Relaxed structures from a DFT study of S on N's site in Si2ON2 (Cmc21)

They can include metastable forms and reference structures, such as a clean host or a free molecule. Learned potentials proposed many of the starting structures, and made any amorphous part.

A periodic cell (N31O16SSi32, atomic moments summing to 0.5 μB), relaxed in r2SCAN:
80
Lattice="8.8846 -5.5009 0 -8.8846 -5.5009 0 0 -5.5009 -9.712" pbc="T T T"
Si -2.826 -12.995 -9.687
Si -1.577 -10.223 -9.694
Si -2.829 -7.46 -9.704
O 0.055 -15.368 -9.567
O -4.396 -12.651 -9.458
O 4.5 -12.525 -9.51
O -0.011 -9.841 -9.466
N 2.619 -14.377 -9.093
N 1.97 -11.65 -9.006
N 2.514 -8.924 -8.98
N -2.429 -14.5 -8.93
N -6.872 -11.655 -8.912
N -1.902 -11.745 -8.939
N -2.543 -8.996 -8.939
N -1.881 -6.244 -8.935
Si -5.949 -8.859 -7.422
Si -1.53 -11.887 -7.268
Si 1.623 -11.748 -7.324
Si -2.91 -9.164 -7.264
Si 6.08 -9.163 -7.263
Si 2.933 -9.081 -7.314
Si -1.556 -6.442 -7.256
Si 1.555 -6.374 -7.217
O 4.496 -9.474 -7.068
O 0.064 -12.11 -7.024
O -4.518 -9.496 -7.013
O -0.003 -6.881 -7.04
S -7.867 -9.601 -6.869
N 2.711 -12.873 -6.6
N 1.943 -10.255 -6.556
N -2.413 -13.158 -6.508
N -1.982 -10.397 -6.509
N -2.55 -7.649 -6.511
N 2.601 -7.586 -6.544
N -1.897 -4.919 -6.484
Si 1.587 -10.158 -4.88
Si -5.992 -7.411 -4.881
Si 2.924 -7.43 -4.87
Si -1.558 -10.236 -4.845
Si -2.881 -7.51 -4.823
Si 6.06 -7.489 -4.844
Si -1.592 -4.775 -4.789
Si 1.496 -4.721 -4.848
O 0.007 -9.861 -4.633
O 4.498 -7.124 -4.607
O -4.433 -7.168 -4.52
O -0.052 -4.515 -4.344
N -6.416 -8.942 -4.168
N -1.887 -11.757 -4.093
N 1.957 -11.679 -4.134
N -2.496 -9.018 -4.084
N 6.381 -9.005 -4.085
N 2.525 -8.938 -4.116
N -1.971 -6.281 -4.064
N 1.999 -6.199 -4.106
Si -7.274 -6.323 -2.451
Si 1.576 -6.323 -2.451
Si 2.865 -3.578 -2.473
Si -2.872 -9.154 -2.412
Si 2.901 -9.07 -2.447
Si -1.563 -6.408 -2.402
Si 7.351 -6.387 -2.418
Si -2.845 -3.636 -2.407
O 0.046 -12.157 -2.175
O -4.458 -9.446 -2.213
O 4.462 -9.403 -2.166
O 0.02 -6.707 -2.186
N -1.964 -10.401 -1.654
N 1.997 -10.325 -1.698
N -6.351 -7.563 -1.692
N 6.463 -7.644 -1.652
N 2.55 -7.534 -1.733
N 1.914 -4.796 -1.709
N -2.464 -7.66 -1.644
N -1.957 -4.899 -1.649
Si 2.932 -7.345 -0.087
Si -7.238 -4.671 -0.025
Si 7.363 -4.734 0.001
Si 1.565 -4.639 -0.033
Si 2.904 -1.912 -0.003

A periodic cell (N63O32SSi64, charge +1), relaxed in r2SCAN:
160
Lattice="-8.8846 0 9.712 8.8846 0 9.712 -8.8846 11.0019 0" pbc="T T T"
N -6.381 7.587 0.739
Si -7.447 9.931 2.272
Si -2.836 1.909 2.434
Si -1.548 4.658 2.43
Si -5.987 7.412 2.408
O -8.984 9.572 2.561
O -4.425 7.099 2.673
S 1.368 0.951 3.01
N -1.883 0.659 3.202
N -2.468 3.415 3.192
N -6.944 6.201 3.16
N -6.388 8.944 3.156
Si -6.013 3.601 4.833
Si -7.321 6.353 4.832
Si -6.023 9.104 4.84
Si -1.635 0.808 4.909
Si -2.884 3.583 4.855
Si -1.581 6.324 4.858
Si 1.451 0.885 5.118
O -4.448 3.951 5.078
O -8.891 6.682 5.082
O -4.451 9.436 5.062
O -0.107 1.173 5.399
N -6.374 2.083 5.581
N -2.584 2.055 5.603
N 2.499 2.11 5.631
N -6.955 4.84 5.574
N -1.94 4.809 5.61
N -6.39 7.597 5.588
N -2.518 7.567 5.599
N -10.849 10.285 5.619
N -6.961 10.333 5.621
Si -7.321 4.701 7.244
Si -6.015 1.943 7.253
Si -2.89 1.921 7.291
Si 2.903 1.949 7.31
Si -1.566 4.667 7.281
Si 1.576 4.685 7.273
Si -11.76 7.408 7.284
Si -6.012 7.436 7.263
Si -2.871 7.418 7.276
Si -10.466 10.161 7.293
Si -7.316 10.168 7.311
Si -1.565 10.164 7.28
O 4.463 1.592 7.532
O 0.009 4.34 7.519
O -8.879 4.351 7.521
O -4.446 7.099 7.518
O -8.888 9.851 7.546
O -4.458 1.606 7.557
N -6.948 0.699 7.999
N -1.961 0.673 8.036
N 1.942 0.702 8.022
N -2.489 3.425 8.038
N -6.368 3.473 7.977
N 2.524 3.459 8.036
N -10.832 6.172 8.038
N -6.955 6.208 8.008
N -1.942 6.179 8.033
N 1.934 6.199 8.021
N -11.381 8.915 8.041
N -6.373 8.943 8.031
N -2.499 8.928 8.033
Si -5.992 3.642 9.631
Si -7.296 0.841 9.664
Si -1.569 0.827 9.704
Si 7.324 0.825 9.709
Si 1.574 0.851 9.705
Si -11.736 3.576 9.718
Si -2.852 3.587 9.708
Si 2.888 3.599 9.712
Si -10.454 6.323 9.708
Si -1.57 6.335 9.707
Si 1.568 6.341 9.695
Si -7.319 6.356 9.682
Si -14.864 9.072 9.658
Si -11.739 9.073 9.713
Si -6.013 9.092 9.705
Si -2.878 9.076 9.701
O -8.864 1.148 9.948
O 0.001 1.174 9.942
O -4.426 3.942 9.943
O -8.886 6.67 9.945
O 4.462 3.909 9.966
O 0.001 6.675 9.953
O -13.311 9.415 9.952
O -4.445 9.414 9.951
N -6.322 2.107 10.369
N -6.934 4.843 10.431
N -6.392 7.586 10.449
N -15.837 10.298 10.396
N -6.943 10.337 10.446
N -2.501 2.068 10.463
N 2.519 2.081 10.453
N 6.414 2.067 10.474
N -10.804 4.812 10.47
N -1.925 4.821 10.464
N 1.949 4.836 10.453
N -11.379 7.562 10.466
N -2.51 7.567 10.464
N -10.812 10.316 10.462
N -1.972 10.329 10.464
Si -5.872 2.115 12.004
Si -2.83 1.914 12.138
Si 2.898 1.93 12.127
Si -7.305 4.726 12.106
Si -1.564 4.674 12.138
Si 1.577 4.681 12.125
Si -11.732 7.415 12.14
Si -6.025 7.441 12.122
Si -2.901 7.402 12.133
Si -1.641 10.124 12.134
Si -10.439 10.166 12.134
Si -7.3 10.191 12.123
O -4.425 1.558 12.391
O 4.471 1.586 12.384
O -8.853 4.319 12.379
O 0.008 4.351 12.387
O -4.468 7.051 12.366
O -8.867 9.851 12.379
N -1.929 0.673 12.893
N 1.953 0.699 12.875
N -2.496 3.427 12.89
N 2.519 3.447 12.869
N -6.276 3.539 12.85
N -10.812 6.168 12.892
N -6.987 6.228 12.872
N -1.951 6.18 12.889
N -11.369 8.928 12.889
N -2.592 8.924 12.896
N -6.364 8.956 12.874
Si 1.577 0.842 14.546
Si -1.56 0.821 14.568
Si -5.987 3.616 14.56
Si -2.847 3.572 14.571
Si -7.332 6.345 14.553
Si -1.575 6.328 14.561
Si -11.757 9.081 14.558
Si -6.025 9.089 14.554
Si -2.907 9.056 14.579
O 0.007 1.164 14.802
O -4.42 3.893 14.836
O -8.898 6.658 14.828
O -4.464 9.408 14.849
N -2.489 2.06 15.32
N -6.939 4.832 15.303
N -1.925 4.814 15.317
N -6.394 7.575 15.299
N -2.517 7.55 15.32
N -10.824 10.314 15.319
N -6.954 10.33 15.297
Si -2.847 1.919 16.996
Si -1.568 4.668 16.994
Si -6.013 7.425 16.967
Si -7.313 10.18 16.968
O -4.449 7.083 17.234
O -8.878 9.837 17.237
N -1.927 0.675 17.749
N -6.362 8.945 17.709
N -2.486 3.425 17.755

A periodic cell (N63O32SSi64, charge -1), relaxed in r2SCAN:
160
Lattice="-8.8846 0 9.712 8.8846 0 9.712 -8.8846 11.0019 0" pbc="T T T"
N -6.404 7.547 0.771
Si -2.858 1.917 2.426
Si -1.606 4.687 2.424
Si -6.038 7.418 2.447
Si -10.416 10.183 2.421
O -8.862 9.868 2.638
Si -7.231 10.296 2.633
O -4.446 7.136 2.656
N -1.925 0.692 3.183
N -2.533 3.444 3.174
N -6.853 6.116 3.202
N -6.515 8.821 3.279
Si 1.504 0.652 4.729
Si -7.305 6.271 4.849
Si -1.549 6.324 4.844
Si -11.763 9.086 4.839
Si -1.579 0.825 4.86
Si -6.021 3.528 4.854
Si -2.886 3.58 4.853
Si -6.036 8.979 4.908
Si -2.879 9.068 4.867
O -4.459 3.9 5.116
O -8.876 6.62 5.084
O -0.021 1.115 5.171
O -4.454 9.263 5.174
N 2.468 1.938 5.557
N -6.368 2.006 5.595
N -2.518 2.069 5.594
N -6.987 4.747 5.592
N -1.943 4.818 5.592
N -2.443 7.571 5.619
N -10.858 10.321 5.611
N -6.379 7.466 5.653
N -6.945 10.222 5.652
Si 2.856 1.834 7.226
Si -6.016 1.875 7.276
Si -2.86 1.929 7.272
Si -7.348 4.632 7.262
Si 1.605 4.618 7.264
Si -1.546 4.674 7.259
Si -11.76 7.439 7.286
Si -6.003 7.355 7.31
Si -2.854 7.418 7.284
Si -7.317 10.107 7.302
Si -10.462 10.17 7.276
Si -1.589 10.185 7.274
O -4.433 1.602 7.532
O 4.442 1.561 7.498
O -8.922 4.348 7.526
O 0.022 4.338 7.498
O -4.419 7.061 7.544
O -8.9 9.81 7.549
N -6.931 0.637 8.045
N 1.969 0.608 8.045
N -1.925 0.687 8.016
N -6.434 3.386 7.988
N -2.462 3.437 8.004
N 2.503 3.354 8.009
N 1.972 6.129 8.03
N -1.914 6.181 8.029
N -2.509 8.94 8.032
N -11.41 8.95 8.036
N -6.935 6.116 8.052
N -10.831 6.207 8.053
N -6.395 8.861 8.063
Si -6.004 3.577 9.632
Si -7.283 0.804 9.736
Si -1.533 0.825 9.679
Si 1.61 0.765 9.708
Si 7.346 0.84 9.711
Si 2.889 3.514 9.677
Si -11.746 3.572 9.715
Si -2.852 3.61 9.671
O -4.435 3.971 9.742
Si -10.462 6.348 9.722
Si -7.312 6.279 9.72
Si -1.557 6.332 9.704
Si 1.601 6.292 9.704
Si -6.003 9.021 9.723
Si -11.79 9.097 9.707
Si -2.854 9.091 9.71
Si -14.962 9.085 9.762
O 0.043 1.084 9.948
O -8.855 1.2 9.946
O 4.449 3.855 9.95
O 0.024 6.606 9.94
O -13.367 9.377 9.941
O -8.879 6.634 9.968
O -4.435 9.374 9.966
N -6.303 2.064 10.397
N -2.357 2.126 10.414
N 2.017 4.785 10.436
N 2.524 2.014 10.458
N 6.415 2.075 10.471
N -10.853 4.837 10.465
N -6.95 4.761 10.458
N -1.96 4.845 10.482
N -6.366 7.506 10.471
N -11.376 7.597 10.47
N -2.467 7.583 10.46
N -15.882 10.32 10.532
N -10.86 10.342 10.452
N -6.932 10.258 10.475
N -1.934 10.337 10.458
Si -5.651 2.06 11.989
Si 2.889 1.865 12.132
Si -2.669 2.104 12.096
O -4.179 2.697 12.059
Si -7.337 4.585 12.128
Si 1.677 4.65 12.11
Si -1.472 4.736 12.139
Si -6.007 7.362 12.144
Si -2.849 7.443 12.132
Si -11.762 7.45 12.139
Si -7.335 10.125 12.138
Si -10.502 10.207 12.127
O 0.1 4.448 12.274
O 4.462 1.549 12.372
O -8.923 4.358 12.37
O -4.42 7.109 12.387
O -8.923 9.873 12.37
S -5.098 0.211 12.649
N 1.96 0.625 12.889
N -1.974 0.728 12.877
N -6.537 3.265 12.887
N 2.524 3.372 12.886
N -6.894 6.087 12.89
N -10.838 6.202 12.889
N -1.917 6.217 12.897
N -6.439 8.861 12.899
N -11.396 8.955 12.903
N -2.492 8.955 12.882
N -2.11 3.441 13.02
Si -6.035 3.444 14.527
Si -1.584 0.845 14.558
Si 1.575 0.776 14.559
Si -2.821 3.584 14.562
Si -7.272 6.251 14.562
Si -1.576 6.345 14.578
Si -6.035 9.028 14.563
O -4.439 3.807 14.659
O 0.004 1.115 14.789
O -8.848 6.592 14.786
O -4.462 9.379 14.772
N -2.473 2.084 15.342
N -6.9 4.738 15.306
N -6.376 7.517 15.327
N -2.492 7.591 15.327
N -10.864 10.34 15.315
N -6.954 10.269 15.325
N -2.01 4.87 15.363
Si -2.875 1.921 16.997
Si -1.607 4.692 17.012
Si -6.02 7.4 17.009
Si -7.326 10.14 17.004
O -4.441 7.099 17.241
O -8.907 9.838 17.216
N -1.932 0.692 17.753
N -2.518 3.436 17.754
N -6.43 8.895 17.779

A periodic cell (N63O32SSi64, charge -3), relaxed in r2SCAN:
160
Lattice="-8.8846 0 9.712 8.8846 0 9.712 -8.8846 11.0019 0" pbc="T T T"
N -6.392 7.587 0.789
S 0.356 1.526 2.106
Si -2.848 1.877 2.425
Si -1.553 4.661 2.433
Si -6.03 7.442 2.46
O -9.033 9.469 2.632
Si -7.532 10.207 2.635
O -4.45 7.078 2.669
N -2.107 0.565 3.242
N -2.448 3.392 3.182
N -6.936 6.177 3.216
N -6.406 8.902 3.217
Si 1.676 0.719 4.385
Si -1.496 0.778 4.832
Si -2.82 3.534 4.855
Si -5.995 3.574 4.901
Si -7.302 6.337 4.886
Si -1.57 6.313 4.851
Si -11.778 9.085 4.862
Si -6.009 9.084 4.859
O 0.083 1.046 4.965
O -4.401 3.849 5.1
O -8.886 6.634 5.12
O -4.411 9.328 5.094
N -2.395 2.049 5.619
N 2.418 2.12 5.572
N -6.907 4.831 5.646
N -1.932 4.807 5.612
N -2.487 7.546 5.615
N -6.396 7.575 5.644
N -10.813 10.29 5.624
N -6.798 10.38 5.61
N -6.392 2.085 5.675
Si 2.776 1.962 7.208
Si -7.27 10.236 7.224
Si -2.812 1.914 7.277
Si -7.281 4.682 7.323
Si -1.561 4.672 7.285
Si 1.585 4.714 7.294
Si -11.762 7.426 7.293
Si -2.873 7.409 7.284
Si -6.023 7.456 7.305
Si -10.42 10.157 7.285
Si -1.6 10.181 7.274
Si -5.99 1.914 7.372
O -4.386 1.643 7.488
O 4.356 1.679 7.496
O -8.868 4.372 7.536
O 0.011 4.392 7.529
O -4.447 7.101 7.532
O -8.842 9.844 7.486
N 6.72 0.609 8.017
N 1.91 0.722 8.05
N -2.445 3.417 8.049
N -10.847 6.167 8.042
N -1.956 6.168 8.049
N -2.478 8.901 8.033
N -6.379 8.973 8.048
N -1.914 0.664 8.052
N -6.342 3.465 8.074
N 2.462 3.459 8.057
N -6.941 6.212 8.064
N 1.949 6.209 8.075
N -11.358 8.926 8.056
N -6.804 0.669 8.169
O -8.931 1.184 9.235
Si 7.317 0.833 9.639
Si -1.582 0.826 9.729
Si 1.566 0.854 9.716
Si -11.752 3.552 9.71
Si -2.849 3.591 9.715
Si 2.862 3.592 9.713
Si -10.466 6.317 9.715
Si -7.311 6.348 9.734
Si -1.567 6.329 9.72
Si 1.583 6.354 9.746
Si -11.781 9.078 9.72
Si -6.016 9.113 9.714
Si -2.857 9.084 9.702
Si -5.947 3.595 9.76
Si -14.965 9.159 9.814
Si -7.418 0.943 9.938
O 4.444 3.906 9.945
O -4.383 4.057 9.927
O -0.011 1.151 10.001
O -8.896 6.662 9.958
O 0.001 6.668 9.958
O -13.346 9.411 9.97
O -4.434 9.405 9.954
N -1.934 10.33 10.44
N 6.367 2.04 10.452
N -6.172 2.088 10.468
N -2.515 2.072 10.47
N 2.474 2.098 10.491
N -10.821 4.8 10.468
N -1.889 4.811 10.474
N 1.954 4.836 10.497
N -6.918 4.856 10.486
N -11.401 7.557 10.464
N -6.413 7.619 10.487
N -2.509 7.563 10.468
N -10.832 10.31 10.473
N -6.92 10.36 10.492
N -15.881 10.36 10.622
Si -11.771 7.408 12.139
Si -2.897 7.411 12.143
Si -1.609 10.123 12.127
Si -10.452 10.175 12.143
Si -2.912 1.926 12.151
Si 2.865 1.947 12.16
Si -7.28 4.739 12.166
Si -1.56 4.67 12.154
Si 1.585 4.682 12.171
Si -6.023 7.47 12.159
Si -7.295 10.21 12.165
Si -6.122 1.947 12.285
O -4.452 1.64 12.45
O 4.437 1.644 12.367
O 0.012 4.349 12.414
O -8.864 4.511 12.442
O -4.467 7.056 12.363
O -8.871 9.864 12.384
N -1.939 0.685 12.886
N 1.943 0.713 12.935
N -2.486 3.436 12.901
N 2.502 3.443 12.936
N -6.285 3.6 12.903
N -10.863 6.164 12.9
N -1.949 6.182 12.902
N -6.966 6.275 12.918
N -11.359 8.912 12.888
N -2.624 8.924 12.889
N -6.354 8.986 12.931
Si -1.585 0.828 14.564
Si 1.57 0.857 14.62
Si -6.02 3.603 14.588
Si -2.887 3.58 14.57
Si -1.575 6.324 14.577
Si -7.31 6.373 14.593
Si -11.734 9.053 14.561
Si -6.028 9.125 14.624
O -0.015 1.177 14.818
O -8.894 6.674 14.822
O -4.432 3.948 14.865
O -4.453 9.423 14.892
N -2.527 2.059 15.311
N -1.927 4.805 15.325
N -6.916 4.885 15.35
N -2.517 7.559 15.327
N -10.813 10.302 15.297
N -6.413 7.622 15.373
N -6.948 10.36 15.381
Si -2.952 1.91 16.975
Si -1.565 4.654 16.999
Si -6.041 7.481 17.054
Si -7.304 10.256 17.09
O -8.901 9.931 17.229
O -4.457 7.152 17.267
N -2.493 3.408 17.745
N -6.441 8.958 17.833

A periodic cell (N63O32SSi64, charge -2, atomic moments summing to 0.5 μB), relaxed in r2SCAN:
160
Lattice="-8.8846 0 9.712 8.8846 0 9.712 -8.8846 11.0019 0" pbc="T T T"
N -6.408 7.595 0.765
Si -2.832 1.891 2.447
Si -6.043 7.478 2.443
S 0.593 1.709 2.672
O -4.468 7.093 2.661
O -8.899 9.705 2.668
Si -7.346 10.394 2.653
N -2.02 0.601 3.245
N -2.445 3.41 3.189
N -6.953 6.197 3.173
N -6.367 8.963 3.201
Si 1.485 0.706 4.607
Si -6.001 3.589 4.85
Si -7.308 6.346 4.848
Si -1.579 0.762 4.906
Si -2.845 3.556 4.856
Si -1.572 6.317 4.852
Si -6.004 9.097 4.861
O -4.422 3.899 5.081
O -8.887 6.65 5.112
O -4.413 9.373 5.129
O -0.034 0.927 5.327
N 2.419 2.041 5.49
N -6.37 2.078 5.606
N -2.485 2.054 5.618
N -6.941 4.826 5.592
N -1.936 4.809 5.612
N -6.37 7.563 5.61
N -2.481 7.558 5.62
N -10.905 10.273 5.656
N -6.872 10.317 5.657
Si 2.802 1.901 7.169
Si -5.993 1.939 7.287
Si -2.842 1.915 7.289
Si -7.306 4.691 7.268
Si -1.556 4.669 7.281
Si 1.592 4.683 7.258
Si -11.769 7.411 7.296
Si -6.014 7.443 7.279
Si -2.868 7.414 7.289
Si -10.455 10.146 7.301
Si -7.315 10.182 7.269
Si -1.583 10.172 7.28
O 4.388 1.603 7.445
O -4.418 1.623 7.519
O -8.879 4.354 7.523
O 0.018 4.368 7.513
O -4.441 7.099 7.537
O -8.886 9.809 7.545
N -6.882 0.686 8.038
N 1.911 0.696 8.031
N -2.455 3.42 8.043
N 2.493 3.42 7.995
N -6.351 3.474 7.999
N -10.85 6.159 8.046
N -6.952 6.205 8.025
N -1.944 6.17 8.043
N 1.948 6.188 8.038
N -2.481 8.916 8.044
N -1.942 0.661 8.053
N -11.388 8.91 8.062
N -6.381 8.943 8.051
Si -1.578 0.82 9.723
Si 1.571 0.838 9.698
Si 7.326 0.819 9.685
Si -7.275 0.868 9.728
O -8.876 1.185 9.688
Si -11.736 3.552 9.718
Si -5.97 3.62 9.678
Si -2.85 3.586 9.709
Si 2.876 3.57 9.67
Si -10.464 6.322 9.716
Si -1.56 6.323 9.713
Si 1.587 6.342 9.713
Si -7.316 6.351 9.7
Si -11.782 9.07 9.726
Si -6.002 9.093 9.708
Si -2.846 9.083 9.72
Si -14.953 9.145 9.787
O 4.453 3.88 9.931
O -4.402 4.008 9.904
O -8.894 6.675 9.941
O 0.009 6.651 9.944
O -0.004 1.139 9.983
O -13.347 9.407 9.973
O -4.423 9.405 9.963
N -6.251 2.099 10.357
N -6.93 4.848 10.439
N 1.967 4.822 10.449
N 6.411 2.048 10.48
N -2.499 2.073 10.465
N 2.496 2.079 10.456
N -10.815 4.804 10.471
N -1.91 4.812 10.47
N -11.401 7.555 10.473
N -6.388 7.591 10.464
N -2.485 7.564 10.469
N -10.839 10.309 10.473
N -6.925 10.337 10.465
N -1.917 10.32 10.475
N -15.833 10.4 10.57
Si -6.098 1.945 12.116
Si -2.899 1.923 12.14
Si 2.883 1.941 12.127
Si -10.43 4.677 12.149
Si -7.254 4.724 12.129
Si -1.555 4.661 12.145
Si 1.591 4.687 12.126
Si -11.784 7.413 12.145
Si -2.86 7.409 12.141
Si -6.003 7.454 12.134
Si -10.461 10.171 12.143
Si -7.305 10.196 12.135
Si -1.547 10.132 12.162
O -4.456 1.643 12.371
O 4.456 1.629 12.367
O 0.021 4.339 12.375
O -8.847 4.551 12.415
O -4.436 7.095 12.365
O -8.879 9.864 12.378
N -6.196 3.591 12.828
N -1.948 0.68 12.889
N 1.953 0.703 12.891
N -2.48 3.427 12.902
N 2.515 3.448 12.887
N -10.874 6.171 12.905
N -6.926 6.246 12.894
N -1.936 6.168 12.9
N -11.373 8.918 12.896
N -2.524 8.908 12.904
N -6.374 8.963 12.892
Si -6.005 3.563 14.52
Si -1.566 0.821 14.56
Si 1.583 0.843 14.567
Si -2.873 3.562 14.571
Si -7.305 6.337 14.56
Si -1.572 6.314 14.576
Si -2.9 9.048 14.575
Si -11.742 9.065 14.571
Si -6.041 9.086 14.575
O 0.007 1.165 14.797
O -8.885 6.65 14.799
O -4.469 9.376 14.824
O -4.433 3.867 14.882
N -2.488 2.054 15.319
N -6.919 4.83 15.301
N -1.935 4.8 15.325
N -2.522 7.536 15.331
N -6.419 7.593 15.347
N -10.803 10.306 15.311
N -6.951 10.333 15.325
Si -2.916 1.903 16.978
Si -1.575 4.651 16.999
Si -6.035 7.459 17.023
Si -7.307 10.204 17.012
O -8.888 9.898 17.242
O -4.462 7.118 17.251
N -2.035 0.647 17.748
N -2.494 3.401 17.751
N -6.415 8.958 17.796

A periodic cell (N63O32SSi64, atomic moments summing to 0.5 μB), relaxed in r2SCAN:
160
Lattice="-8.8846 0 9.712 8.8846 0 9.712 -8.8846 11.0019 0" pbc="T T T"
N -6.371 7.569 0.752
Si -7.54 9.983 2.315
Si -1.559 4.654 2.441
Si -6.004 7.448 2.429
Si -2.858 1.896 2.453
O -9.059 9.443 2.513
O -4.435 7.162 2.704
S 0.94 0.961 3.015
N -1.972 0.619 3.237
N -2.483 3.408 3.201
N -6.909 6.2 3.182
N -6.447 8.972 3.171
Si -7.316 6.34 4.849
Si -6.049 9.112 4.845
Si -1.662 0.801 4.934
Si -6.016 3.589 4.855
Si -2.897 3.577 4.865
Si -1.582 6.317 4.863
Si 1.37 0.877 5.067
O -4.456 3.976 5.083
O -8.888 6.671 5.089
O -4.466 9.418 5.067
O -0.164 1.172 5.528
N -2.626 2.049 5.617
N -6.346 2.064 5.604
N 2.458 2.073 5.619
N -6.962 4.823 5.599
N -1.945 4.803 5.615
N -6.397 7.591 5.6
N -2.516 7.566 5.602
N -10.871 10.271 5.63
N -6.994 10.333 5.618
Si -6.015 1.923 7.289
Si -2.898 1.923 7.311
Si 2.884 1.923 7.287
Si -7.317 4.674 7.276
Si -1.563 4.67 7.285
Si 1.584 4.66 7.272
Si -11.764 7.409 7.301
Si -6.02 7.421 7.272
Si -2.876 7.417 7.278
Si -10.471 10.155 7.298
Si -7.324 10.159 7.308
Si -1.576 10.165 7.286
O 4.454 1.595 7.497
O -8.885 4.343 7.54
O 0.011 4.342 7.524
O -4.45 7.087 7.519
O -4.457 1.594 7.607
O -8.896 9.836 7.556
N -6.951 0.676 8.021
N -1.96 0.671 8.039
N 1.966 0.671 8.038
N -6.371 3.446 8.017
N -2.49 3.435 8.037
N 2.515 3.429 8.042
N -6.953 6.186 8.026
N -1.934 6.188 8.033
N 1.944 6.173 8.031
N -6.387 8.925 8.036
N -2.509 8.927 8.034
N -10.835 6.173 8.057
N -11.392 8.917 8.057
Si -7.296 0.832 9.701
Si -1.541 0.823 9.697
Si 1.604 0.818 9.713
Si 7.31 0.822 9.714
Si -11.739 3.566 9.729
Si -5.981 3.576 9.691
Si -2.832 3.595 9.716
Si 2.886 3.577 9.714
Si -10.46 6.323 9.727
Si -7.318 6.314 9.703
Si -1.56 6.35 9.708
Si 1.582 6.328 9.704
Si -14.892 9.073 9.69
Si -11.755 9.084 9.727
Si -6.022 9.061 9.711
Si -2.885 9.075 9.704
O -8.881 1.144 9.924
O 0.033 1.121 9.936
O -4.408 3.913 9.947
O 0.015 6.677 9.949
O -4.455 9.381 9.947
O 4.458 3.895 9.968
O -8.887 6.643 9.961
O -13.33 9.421 9.962
N -6.316 2.055 10.415
N -6.933 4.804 10.448
N -15.883 10.279 10.425
N -2.381 2.107 10.457
N 2.516 2.066 10.469
N 6.407 2.062 10.494
N -10.822 4.811 10.482
N -1.917 4.845 10.47
N 1.97 4.827 10.463
N -11.388 7.567 10.478
N -6.404 7.559 10.462
N -2.505 7.574 10.47
N -10.814 10.322 10.47
N -6.917 10.315 10.47
N -2.005 10.338 10.474
Si -5.848 1.886 12.105
Si 2.878 1.919 12.144
Si -2.692 1.966 12.133
Si -7.291 4.645 12.126
Si -1.523 4.717 12.141
Si 1.614 4.691 12.137
Si -6.035 7.398 12.134
Si -2.92 7.396 12.136
Si -1.68 10.098 12.145
Si -10.417 10.169 12.14
Si -7.289 10.162 12.14
Si -11.738 7.433 12.153
O -4.254 1.723 12.344
O 4.449 1.587 12.394
O -8.87 4.316 12.384
O 0.044 4.404 12.379
O -4.476 6.994 12.351
O -8.853 9.789 12.369
N -1.827 0.691 12.896
N 1.942 0.679 12.895
N -6.308 3.441 12.853
N 2.51 3.432 12.892
N -2.366 3.455 12.924
N -10.827 6.172 12.899
N -6.983 6.176 12.881
N -1.943 6.206 12.901
N -11.361 8.944 12.9
N -6.351 8.923 12.89
N -2.662 8.919 12.906
Si -5.995 3.562 14.532
Si -1.53 0.824 14.584
Si 1.593 0.824 14.575
Si -2.832 3.573 14.571
Si -7.326 6.303 14.559
Si -1.577 6.334 14.576
Si -2.934 9.05 14.594
Si -11.767 9.086 14.565
Si -6.038 9.058 14.575
O -4.418 3.85 14.807
O -8.894 6.631 14.835
O 0.032 1.162 14.87
O -4.485 9.389 14.908
N -2.461 2.066 15.327
N -6.926 4.798 15.308
N -1.938 4.827 15.341
N -6.403 7.545 15.314
N -2.523 7.55 15.337
N -10.828 10.317 15.324
N -6.966 10.302 15.314
Si -2.853 1.919 16.992
Si -1.573 4.668 17.011
Si -6.019 7.41 16.983
Si -7.323 10.167 16.991
O -4.451 7.079 17.249
O -8.891 9.828 17.248
N -6.381 8.924 17.732
N -1.946 0.672 17.754
N -2.49 3.421 17.766

A periodic cell (N31O16SSi32, charge -1), relaxed in r2SCAN:
80
Lattice="8.8846 -5.5009 0 -8.8846 -5.5009 0 0 -5.5009 -9.712" pbc="T T T"
O 0.018 -15.343 -9.545
O -4.412 -12.65 -9.49
O 4.501 -12.628 -9.5
O 0.001 -9.913 -9.52
N -6.914 -11.649 -9.062
N -2.489 -14.503 -8.967
N 2.516 -14.439 -9.03
N -1.928 -11.748 -8.963
N 2.021 -11.675 -8.976
N 7.001 -11.741 -8.978
N -2.482 -8.995 -8.969
N 2.449 -8.89 -8.976
Si -6.03 -9.243 -7.35
Si 1.684 -6.103 -7.35
Si -1.544 -11.888 -7.299
Si 1.642 -11.844 -7.31
Si -2.845 -9.145 -7.297
Si 5.991 -9.149 -7.284
Si 2.829 -8.99 -7.308
Si -1.543 -6.341 -7.285
O 0.052 -12.093 -7.105
O -4.428 -9.47 -7.058
O 4.393 -9.298 -7.087
O 0.087 -6.466 -7.108
N 2.559 -13.139 -6.588
N 1.974 -10.301 -6.565
N 2.502 -7.443 -6.567
N -2.455 -13.135 -6.545
N 6.717 -10.465 -6.485
N -1.945 -10.395 -6.536
N -2.377 -7.667 -6.548
S 0.205 -3.744 -6.041
Si -1.549 -10.231 -4.875
Si 1.611 -10.168 -4.895
Si -5.963 -7.466 -4.908
Si -2.795 -7.461 -4.887
Si 6.018 -7.466 -4.878
Si 2.856 -7.331 -4.889
Si -1.43 -4.65 -4.821
O -4.384 -7.171 -4.678
O 0.028 -9.904 -4.641
O 4.449 -7.068 -4.646
Si 1.252 -4.501 -4.446
N 2.029 -11.681 -4.162
N 2.489 -8.873 -4.16
N -1.921 -11.736 -4.119
N -2.457 -8.985 -4.119
N 6.371 -8.962 -4.12
N -1.868 -6.242 -4.134
N 1.911 -6.111 -4.119
N -6.358 -8.919 -4.05
O -0.138 -4.52 -3.579
Si 2.89 -9.048 -2.495
Si -1.501 -6.352 -2.457
Si 7.357 -6.386 -2.455
Si -7.258 -6.334 -2.494
Si -2.846 -3.626 -2.451
Si -2.803 -9.115 -2.446
Si 1.581 -6.322 -2.424
Si 2.95 -3.573 -2.399
O 0.059 -12.185 -2.253
O -4.376 -9.423 -2.165
O 4.448 -9.395 -2.233
O 0.045 -6.737 -2.079
N 1.952 -10.299 -1.772
N -1.912 -10.382 -1.695
N -2.434 -7.618 -1.689
N 2.554 -7.551 -1.711
N 6.456 -7.63 -1.681
N -6.324 -7.547 -1.705
N -2.015 -4.903 -1.659
N 2.012 -4.819 -1.665
Si -7.296 -4.652 -0.104
Si -2.838 -7.485 -0.022
Si 2.924 -7.422 -0.032
Si -1.579 -4.743 -0.019
Si 1.589 -4.676 -0.011
Si 7.335 -4.723 -0.021
Si -2.812 -1.976 -0.013
Si 2.889 -1.907 -0.031
